Relaxed structures: Pb8Sn2S5Se5

One point defect at a time was put into Pb8Sn2S5Se5: S-on-Se antisite (site 1 of 3); Sn-on-Pb antisite (site 4 of 4). The perfect cell has 40 atoms. Its lattice was held, and the atoms relaxed.

Pb8Sn2S5Se5 (P-1), relaxed in PBEsol:
{"group": "P-1", "cell": {"a": 4.222, "b": 7.304, "c": 17.405, "alpha": 93.93, "beta": 96.97, "gamma": 90.0}, "sites": [["Pb", "2i", 0.0516, 0.8414, 0.1025], ["Pb", "2i", 0.1512, 0.5587, 0.3019], ["Pb", "2i", 0.3475, 0.9577, 0.6953], ["Pb", "2i", 0.4499, 0.6412, 0.9004], ["S", "1c", 0, 0.5, 0], ["S", "2i", 0.2025, 0.9021, 0.4059], ["S", "2i", 0.3992, 0.2998, 0.7978], ["Se", "1d", 0.5, 0, 0], ["Se", "2i", 0.1009, 0.2007, 0.2026], ["Se", "2i", 0.2979, 0.5998, 0.5953], ["Sn", "2i", 0.2502, 0.24, 0.5009]]}

A neutral S-on-Se antisite (site 1 of 3) in Pb8Sn2S5Se5 (P-1), 40-atom cell, relaxed in PBEsol:
{"group": "P-1", "cell": {"a": 8.437, "b": 8.437, "c": 17.405, "alpha": 90.07, "beta": 96.9, "gamma": 119.95}, "sites": [["Pb", "2i", 0.0962, 0.0557, 0.3036], ["Pb", "2i", 0.1035, 0.544, 0.3008], ["Pb", "2i", 0.2009, 0.3569, 0.1003], ["Pb", "2i", 0.2042, 0.8454, 0.0999], ["Pb", "2i", 0.2993, 0.6521, 0.9024], ["Pb", "2i", 0.3072, 0.1513, 0.8997], ["Pb", "2i", 0.3942, 0.9534, 0.6993], ["Pb", "2i", 0.4029, 0.4452, 0.695], ["S", "1c", 0, 0.5, 0], ["S", "1d", 0.5, 0, 0], ["S", "1e", 0.5, 0.5, 0], ["S", "2i", 0.1004, 0.7998, 0.8012], ["S", "2i", 0.197, 0.0987, 0.5943], ["S", "2i", 0.3019, 0.4, 0.4055], ["S", "2i", 0.4009, 0.7002, 0.2018], ["Se", "1a", 0, 0, 0], ["Se", "2i", 0.0995, 0.2999, 0.7978], ["Se", "2i", 0.1985, 0.5993, 0.5956], ["Se", "2i", 0.3011, 0.9011, 0.4037], ["Se", "2i", 0.4014, 0.201, 0.2023], ["Sn", "2i", 0.0043, 0.2444, 0.4994], ["Sn", "2i", 0.4952, 0.2543, 0.5007]]}

A neutral S-on-Se antisite (site 1 of 3) in Pb8Sn2S5Se5 (P-1), 40-atom cell, relaxed in r2SCAN:
{"group": "P-1", "cell": {"a": 8.546, "b": 8.546, "c": 17.623, "alpha": 90.06, "beta": 96.91, "gamma": 119.97}, "sites": [["Pb", "2i", 0.0972, 0.0552, 0.304], ["Pb", "2i", 0.1008, 0.545, 0.2997], ["Pb", "2i", 0.2001, 0.357, 0.0999], ["Pb", "2i", 0.2039, 0.8457, 0.1], ["Pb", "2i", 0.2991, 0.6521, 0.9022], ["Pb", "2i", 0.3077, 0.151, 0.9001], ["Pb", "2i", 0.3963, 0.9519, 0.7002], ["Pb", "2i", 0.4026, 0.4456, 0.6948], ["S", "1c", 0, 0.5, 0], ["S", "1d", 0.5, 0, 0], ["S", "1e", 0.5, 0.5, 0], ["S", "2i", 0.1023, 0.7979, 0.8022], ["S", "2i", 0.1942, 0.1019, 0.5928], ["S", "2i", 0.3052, 0.396, 0.4066], ["S", "2i", 0.3987, 0.7015, 0.2005], ["Se", "1a", 0, 0, 0], ["Se", "2i", 0.0989, 0.3009, 0.7976], ["Se", "2i", 0.2019, 0.5973, 0.5977], ["Se", "2i", 0.2979, 0.904, 0.4019], ["Se", "2i", 0.4016, 0.2001, 0.2025], ["Sn", "2i", 0.0071, 0.2433, 0.5022], ["Sn", "2i", 0.4904, 0.2543, 0.4973]]}

A neutral Sn-on-Pb antisite (site 4 of 4) in Pb8Sn2S5Se5 (P-1), 40-atom cell, relaxed in PBEsol:
40
Lattice="-0.5189 4.2217 7.2859 0.5189 4.2217 -7.2859 -17.2763 -2.1108 -0.0337" pbc="T T T"
Pb -1.331 4.226 -6.12
Se -13.387 2.127 -5.84
Se -9.968 4.232 -4.406
Pb -4.925 4.213 -4.068
S -16.964 2.17 -3.712
Pb -11.846 2.115 -3.228
Se -6.776 2.112 -2.939
Pb -1.504 2.111 -2.602
Pb -1.533 6.332 -2.613
S -13.67 4.211 -2.276
S -13.614 0.007 -2.226
Sn -8.54 -0.011 -1.735
Sn -8.535 4.231 -1.742
Se -3.381 4.199 -1.489
Pb -15.43 2.115 -1.175
S -10.225 2.109 -0.727
S -10.212 6.332 -0.742
Pb -5.245 2.112 -0.309
Pb -5.233 6.333 -0.31
Se -17.257 -0.007 -0.007
Se -17.267 4.226 -0.044
Pb -12.046 0.005 0.298
Pb -12.08 4.216 0.304
S -7.061 -0.022 0.67
S -7.045 4.249 0.676
Pb -1.851 4.214 1.165
Se -13.897 2.091 1.44
Sn -8.768 2.112 1.746
Sn -8.752 6.333 1.739
S -3.639 2.117 2.163
S -3.641 6.33 2.181
Sn -15.761 -0.004 2.61
Pb -15.741 4.225 2.589
Se -10.51 4.208 2.867
Pb -5.442 4.228 3.215
S -17.496 2.051 3.58
Pb -12.362 2.111 4.056
Se -7.299 2.112 4.361
Se -3.89 4.248 5.797
Pb -15.951 2.113 6.109

A neutral Sn-on-Pb antisite (site 4 of 4) in Pb8Sn2S5Se5 (P-1), 40-atom cell, relaxed in r2SCAN (doubtful: the cells may differ in a second way, such as a distortion that only some of them made, so their differences needn't come from the stated change):
40
Lattice="-0.5263 4.2754 7.3814 0.5263 4.2754 -7.3814 -17.493 -2.1377 -0.0321" pbc="T T T"
Pb -1.346 4.303 -6.184
Se -13.529 2.082 -5.954
Sn -8.326 2.216 -5.523
Se -10.093 4.276 -4.514
Pb -4.995 4.287 -4.078
S -17.17 2.188 -3.795
Pb -12.009 2.155 -3.226
Se -6.828 2.136 -3.028
Pb -1.543 2.153 -2.595
Pb -1.55 6.432 -2.623
S -13.886 4.235 -2.378
S -13.784 -0.01 -2.309
Sn -8.682 0.044 -1.657
Sn -8.612 4.376 -1.687
Se -3.409 4.219 -1.531
Pb -15.639 2.15 -1.147
S -10.357 2.039 -0.782
S -10.314 6.425 -0.807
Pb -5.307 2.173 -0.285
Pb -5.304 6.434 -0.278
Se -0.012 2.101 -0.063
Se -17.477 4.26 -0.084
Pb -12.206 0.033 0.343
Pb -12.235 4.286 0.372
S -7.107 4.288 0.621
S -7.152 -0.06 0.666
Pb -1.877 4.275 1.201
Se -14.057 2.123 1.419
Sn -8.907 2.168 1.877
S -3.659 2.124 2.135
S -3.693 6.358 2.13
Pb -15.926 4.305 2.64
Sn -15.973 0.015 2.726
Se -10.667 4.237 2.873
Pb -5.509 4.321 3.295
S -17.687 2.017 3.601
Pb -12.525 2.174 4.144
Se -7.384 2.077 4.362
Se -3.93 4.283 5.827
Pb -16.162 2.153 6.242
